Relaxed structures: Ba3CaIr2O9

The amount of N in Ba3CaIr2O9 was varied, by putting it in place of one O atom (next to 2 Ir) in cells of 45 and 15 atoms. In each cell the atoms and the lattice relaxed.

Ba3CaIr2O9 (P-3m1), spin-polarized, relaxed in HSE06:
{"group": "P-3m1", "cell": {"a": 5.805, "c": 7.142}, "sites": [["Ba", "1a", 0, 0, 0], ["Ba", "2d", "1/3", "2/3", 0.336], ["Ca", "1b", 0, 0, 0.5], ["Ir", "2d", "1/3", "2/3", 0.8432], ["O", "3e", 0, 0.5, 0], ["O", "6i", 0.1793, 0.3587, 0.6877]]}

Ba3CaIr2O9 (P-3m1), spin-polarized, relaxed in HISS:
{"group": "P-3m1", "cell": {"a": 5.822, "c": 7.092}, "sites": [["Ba", "1a", 0, 0, 0], ["Ba", "2d", "1/3", "2/3", 0.3275], ["Ca", "1b", 0, 0, 0.5], ["Ir", "2d", "1/3", "2/3", 0.8386], ["O", "3e", 0, 0.5, 0], ["O", "6i", 0.1792, 0.3584, 0.6891]]}

N substituting for O (next to 2 Ir) in Ba3CaIr2O9 (P-3m1), 3.7% N, spin-polarized, relaxed in r2SCAN:
45
Lattice="-2.9324 -5.0663 7.1974 5.8604 -0.0545 7.1572 -2.9305 4.954 7.119" pbc="T T T"
Ca -0.005 0.012 3.607
O -1.579 -0.926 4.914
O 1.573 -0.937 4.918
O -0.003 1.842 4.971
O -1.507 -2.569 7.162
Ba -0.001 -0.056 7.158
O 2.908 -0.062 7.16
O -2.91 -0.049 7.156
Ba 5.795 -0.048 7.165
O -1.504 2.475 7.157
Ir -0.004 -3.552 8.242
Ir -2.934 1.619 8.288
Ir 2.933 1.608 8.288
O 0.001 -1.953 9.345
O -1.376 -4.232 9.448
O -1.575 0.825 9.398
O 1.577 0.815 9.401
O 4.281 0.823 9.397
O -2.945 3.159 9.41
Ba 2.895 -1.767 9.546
Ba -2.901 -1.751 9.577
Ba 0.001 3.227 9.59
Ca 0.003 -0.123 10.708
Ba -2.933 1.615 11.845
Ba -0.033 -3.427 11.936
Ba 2.964 1.602 11.927
O 0.013 1.684 12.025
O 1.352 4.018 12.047
O 2.916 -3.311 12.074
O 1.577 -0.989 12.076
O -4.295 -0.932 12.074
O -1.558 -0.945 12.065
Ir 0.001 3.224 13.147
Ir 2.926 -1.773 13.185
Ir -2.93 -1.626 13.271
O 1.463 -2.616 14.335
N -2.932 -0.112 14.316
Ba 0.063 -0.118 14.308
O -1.428 2.368 14.278
O 1.464 2.394 14.296
O -1.427 -2.609 14.351
O 1.576 0.771 16.545
O 0.01 -1.921 16.596
O -1.569 0.708 16.559
Ca -0.002 -0.139 17.895

N substituting for O (next to 2 Ir) in Ba3CaIr2O9 (P-3m1), 3.7% N, spin-polarized, relaxed in PBEsol:
45
Lattice="-2.908 -5.0277 7.1376 5.8144 -0.0489 7.1024 -2.9066 4.9274 7.0675" pbc="T T T"
Ca -0.005 0.01 3.576
O -1.56 -0.915 4.875
O 1.557 -0.923 4.873
O 0 1.823 4.916
O -1.476 -2.544 7.119
O 2.894 -0.056 7.103
O -2.894 -0.044 7.102
Ba 0 -0.05 7.102
Ba 5.754 -0.044 7.11
O -1.47 2.453 7.091
Ir -0.003 -3.505 8.175
Ir -2.909 1.61 8.217
Ir 2.911 1.601 8.216
O 0 -1.923 9.289
O -1.557 0.824 9.332
O 1.56 0.816 9.33
O 4.255 0.822 9.335
O -2.915 3.151 9.334
O -1.363 -4.192 9.372
Ba -2.885 -1.732 9.505
Ba 2.88 -1.745 9.48
Ba 0.002 3.215 9.518
Ca 0.004 -0.11 10.629
Ba -0.024 -3.395 11.838
Ba -2.909 1.613 11.754
Ba 2.934 1.597 11.827
O 0.008 1.676 11.939
O 1.349 4.004 11.944
O 2.899 -3.288 11.985
O 1.56 -0.971 11.972
O -4.264 -0.926 11.979
O -1.545 -0.935 11.97
Ir 2.904 -1.749 13.092
Ir 0.003 3.218 13.055
Ir -2.905 -1.622 13.168
O -1.432 -2.583 14.224
O 1.453 -2.588 14.223
N -2.907 -0.1 14.205
Ba 0.06 -0.104 14.198
O -1.437 2.375 14.181
O 1.454 2.389 14.187
O -1.551 0.726 16.431
O 1.559 0.775 16.431
O 0.008 -1.888 16.46
Ca 0 -0.124 17.756

N substituting for O (next to 2 Ir) in Ba3CaIr2O9 (P-3m1), 3.7% N, spin-polarized, relaxed in HSE06:
45
Lattice="-2.9533 -5.0603 7.1901 5.8237 -0.034 7.1324 -2.9295 4.9511 7.1227" pbc="T T T"
Ca 0 0.025 3.601
O -1.564 -0.925 4.88
O 1.561 -0.948 4.925
O -0.016 1.861 4.991
O -1.549 -2.542 7.125
O 2.848 -0.085 7.146
Ba -0.02 -0.048 7.148
O -2.887 -0.011 7.151
O -1.565 2.493 7.16
Ir -0.033 -3.556 8.216
Ir -2.939 1.64 8.277
Ir 2.88 1.61 8.291
O -0.023 -1.957 9.306
O 4.219 0.836 9.349
O -1.418 -4.218 9.408
O 1.525 0.83 9.417
O -1.601 0.852 9.372
O -2.947 3.157 9.409
Ba -2.933 -1.75 9.544
Ba 2.838 -1.746 9.535
Ba 0 3.234 9.598
Ca -0.04 -0.121 10.696
Ba -2.969 1.622 11.821
Ba -0.06 -3.406 11.943
Ba 2.946 1.617 11.894
O 2.872 -3.282 12.02
O -0.022 1.698 12.01
O 1.565 -0.965 12.081
O -4.305 -0.901 12.066
O -1.574 -0.938 12.079
O 1.309 4.002 12.075
Ir 2.904 -1.74 13.138
Ir -0.03 3.216 13.143
Ir -2.959 -1.599 13.271
Ba 2.781 -5.04 14.317
O 1.416 -2.595 14.31
N -2.961 -0.102 14.305
Ba 0.05 -0.15 14.303
O -1.404 2.363 14.259
O 1.427 2.411 14.276
O -1.444 -2.614 14.362
O -1.617 0.697 16.544
O 1.546 0.82 16.477
O -0.04 -1.908 16.599
Ca -0.049 -0.119 17.871

N substituting for O (next to 2 Ir) in Ba3CaIr2O9 (P-3m1), 3.7% N, spin-polarized, relaxed in HISS:
45
Lattice="-2.9405 -5.0382 7.1576 5.7996 -0.0311 7.1024 -2.9175 4.9359 7.0948" pbc="T T T"
Ca 0.001 0.029 3.588
O 1.562 -0.952 4.908
O -1.561 -0.922 4.86
O -0.016 1.864 4.975
O -1.543 -2.53 7.083
O 2.833 -0.086 7.114
O -2.872 -0.003 7.122
Ba -0.02 -0.044 7.118
O -1.573 2.492 7.14
O 1.504 2.441 7.154
Ir -0.033 -3.546 8.17
Ir -2.93 1.641 8.242
Ir 2.87 1.61 8.258
O -0.023 -1.953 9.261
O 4.198 0.838 9.302
O -1.601 0.863 9.328
O -1.411 -4.204 9.357
O 1.522 0.833 9.376
O -2.94 3.146 9.371
Ba -2.916 -1.741 9.516
Ba 2.82 -1.733 9.506
Ba 0.002 3.224 9.565
Ca -0.04 -0.118 10.648
Ba -2.959 1.623 11.766
Ba 2.941 1.613 11.833
Ba -0.064 -3.386 11.878
O 2.855 -3.262 11.965
O 1.563 -0.958 12.037
O -4.287 -0.888 12.024
O -1.569 -0.923 12.037
O -0.017 1.701 11.961
O 1.298 3.989 12.04
Ir 2.891 -1.73 13.081
Ir -0.026 3.206 13.089
Ir -2.946 -1.581 13.224
O 1.41 -2.579 14.248
N -2.949 -0.096 14.244
Ba 0.05 -0.145 14.241
O -1.384 2.355 14.191
O 1.422 2.408 14.217
Ba 2.77 -5.013 14.255
O 1.545 0.827 16.394
O -0.035 -1.897 16.531
O -1.611 0.696 16.465
Ca -0.049 -0.111 17.796

N substituting for O (next to 2 Ir) in Ba3CaIr2O9 (P-3m1), 11.1% N, spin-polarized, relaxed in r2SCAN:
{"group": "C2/m", "cell": {"a": 9.915, "b": 5.914, "c": 7.139, "beta": 92.39}, "sites": [["Ba", "2a", 0, 0, 0], ["Ba", "4i", 0.1725, 0.5, 0.6574], ["Ca", "2c", 0, 0, 0.5], ["Ir", "4i", 0.1546, 0.5, 0.1494], ["N", "2b", 0, 0.5, 0], ["O", "4e", 0.25, 0.25, 0], ["O", "4i", 0.1863, 0, 0.6882], ["O", "8j", 0.0849, 0.2681, 0.3139]]}

N substituting for O (next to 2 Ir) in Ba3CaIr2O9 (P-3m1), 11.1% N, spin-polarized, relaxed in PBEsol (doubtful):
{"group": "C2/m", "cell": {"a": 9.856, "b": 5.864, "c": 7.085, "beta": 92.15}, "sites": [["Ba", "2a", 0, 0, 0], ["Ba", "4i", 0.172, 0.5, 0.6577], ["Ca", "2c", 0, 0, 0.5], ["Ir", "4i", 0.1555, 0.5, 0.1492], ["N", "2b", 0, 0.5, 0], ["O", "4e", 0.25, 0.25, 0], ["O", "4i", 0.1849, 0, 0.6881], ["O", "8j", 0.0854, 0.2676, 0.315]]}

N substituting for O (next to 2 Ir) in Ba3CaIr2O9 (P-3m1), 11.1% N, spin-polarized, relaxed in HSE06:
{"group": "C2/m", "cell": {"a": 9.874, "b": 5.903, "c": 7.112, "beta": 92.62}, "sites": [["Ba", "2a", 0, 0, 0], ["Ba", "4i", 0.1731, 0.5, 0.6542], ["Ca", "2c", 0, 0, 0.5], ["Ir", "4i", 0.1544, 0.5, 0.1472], ["N", "2b", 0, 0.5, 0], ["O", "4e", 0.25, 0.25, 0], ["O", "4i", 0.1874, 0, 0.6884], ["O", "8j", 0.0843, 0.2692, 0.3116]]}

N substituting for O (next to 2 Ir) in Ba3CaIr2O9 (P-3m1), 11.1% N, spin-polarized, relaxed in HISS:
{"group": "C2/m", "cell": {"a": 9.825, "b": 5.882, "c": 7.081, "beta": 92.66}, "sites": [["Ba", "2a", 0, 0, 0], ["Ba", "4i", 0.1732, 0.5, 0.6518], ["Ca", "2c", 0, 0, 0.5], ["Ir", "4i", 0.1543, 0.5, 0.1457], ["N", "2b", 0, 0.5, 0], ["O", "4e", 0.25, 0.25, 0], ["O", "4i", 0.1878, 0, 0.689], ["O", "8j", 0.084, 0.27, 0.3102]]}
